Relaxed structures: W2SSeTe2

In W2SSeTe2, every W atom was replaced by Nb, Mo, Sn or Re. Each began in the structure of W2SSeTe2, and the atoms and the lattice relaxed within its symmetry.

W2SSeTe2 (P3m1), relaxed in rev-vdW-DF2 (VASP):
{"group": "P3m1", "cell": {"a": 3.377, "c": 13.449}, "sites": [["S", "1b", "1/3", "2/3", 0.6319], ["Se", "1b", "1/3", "2/3", 0.8676], ["Te", "1c", "2/3", "1/3", 0.1121], ["Te", "1c", "2/3", "1/3", 0.3929], ["W", "1b", "1/3", "2/3", 0.2524], ["W", "1c", "2/3", "1/3", 0.7431]]}

Mo2SSeTe2 (P3m1), relaxed in rev-vdW-DF2 (VASP):
{"group": "P3m1", "cell": {"a": 3.378, "c": 13.363}, "sites": [["Mo", "1b", "1/3", "2/3", 0.2525], ["Mo", "1c", "2/3", "1/3", 0.743], ["S", "1b", "1/3", "2/3", 0.6316], ["Se", "1b", "1/3", "2/3", 0.8678], ["Te", "1c", "2/3", "1/3", 0.1121], ["Te", "1c", "2/3", "1/3", 0.3931]]}

Sn2SSeTe2 (P3m1), unstable to distortion according to a learned potential, relaxed in rev-vdW-DF2 (VASP):
{"group": "P3m1", "cell": {"a": 3.958, "c": 12.338}, "sites": [["S", "1b", "1/3", "2/3", 0.6236], ["Se", "1b", "1/3", "2/3", 0.912], ["Sn", "1b", "1/3", "2/3", 0.2504], ["Sn", "1c", "2/3", "1/3", 0.7424], ["Te", "1c", "2/3", "1/3", 0.0718], ["Te", "1c", "2/3", "1/3", 0.3998]]}

Re2SSeTe2 (P3m1), held on the lattice of W2SSeTe2, spin-polarized, relaxed in rev-vdW-DF2 (VASP):
{"group": "P3m1", "cell": {"a": 3.376, "c": 13.45}, "sites": [["Re", "1b", "1/3", "2/3", 0.2526], ["Re", "1c", "2/3", "1/3", 0.7424], ["S", "1b", "1/3", "2/3", 0.6381], ["Se", "1b", "1/3", "2/3", 0.864], ["Te", "1c", "2/3", "1/3", 0.1104], ["Te", "1c", "2/3", "1/3", 0.3926]]}
